Crystal record: K3NaSe2O6 (P-3)

K3NaSe2O6 was derived from K2TeO3 (P-3) by replacing 25% of the K by Na in an ordered pattern, then replacing Te by Se.

How was it computed?
We optimised the atoms and lattice with plane-wave r2SCAN in VASP, keeping the symmetry. We then ran the hybrid HSE06@PBE (GPAW) on the result. For comparison we relaxed it with PBEsol (GPAW).

Computing times, on virtual CPUs of a shared server
Method | k-points | One run
r2SCAN (VASP) | 5×5×4 | not given
r2SCAN (GPAW) | 5×5×4 | 18 min on 8 CPUs
PBEsol (GPAW) | 5×5×4 | 6.4 min on 2 CPUs
MS2 (VASP) | 5×5×4 | not given
HSE06@PBE (GPAW) | 3×3×2 | 2.3 min on 4 CPUs
One run is the wall time to compute the 12-atom cell from scratch, at fixed geometry with those k-points, plus any analysis of its bands, orbitals and charges, which differs between methods.

In r2SCAN, the conduction edge lies off the points of symmetry and was only roughly located, which at times puts the electron mass 10% or more off.

Where are the atoms?
data_K3NaSe2O6
_symmetry_space_group_name_H-M 'P-3'
_symmetry_Int_Tables_number 147
_cell_length_a 5.958
_cell_length_b 5.958
_cell_length_c 6.675
_cell_angle_alpha 90
_cell_angle_beta 90
_cell_angle_gamma 120
loop_
_atom_site_label
_atom_site_fract_x
_atom_site_fract_y
_atom_site_fract_z
O1 0.2314 0.3736 0.2431
Na1 0 0 0
K1 0.6667 0.3333 0.3621
K2 0 0 0.5
Se1 0.3333 0.6667 0.1326

What is known of its stability?
At 0 K, the machine-learned potential SevenNet-0 finds it unstable against strain.

What does the calculation predict?
Band gap (eV): r2SCAN gives 4.82, HSE06@PBE gives 5.81, PBEsol gives 4.29
Formation energy (eV/atom): r2SCAN gives −1.617, PBEsol gives −1.496
Volume per atom (Å³): r2SCAN gives 17.10, PBEsol gives 17.07
Harmonic-mean electron mass (m_e): r2SCAN gives 1.333, PBEsol gives 1.356

In r2SCAN the gap is indirect; the valence edge is mainly O p; the conduction edge is mainly O p and Se p. The machine-learned potential SevenNet-0 disagrees on the volume per atom, giving 18.35 Å³.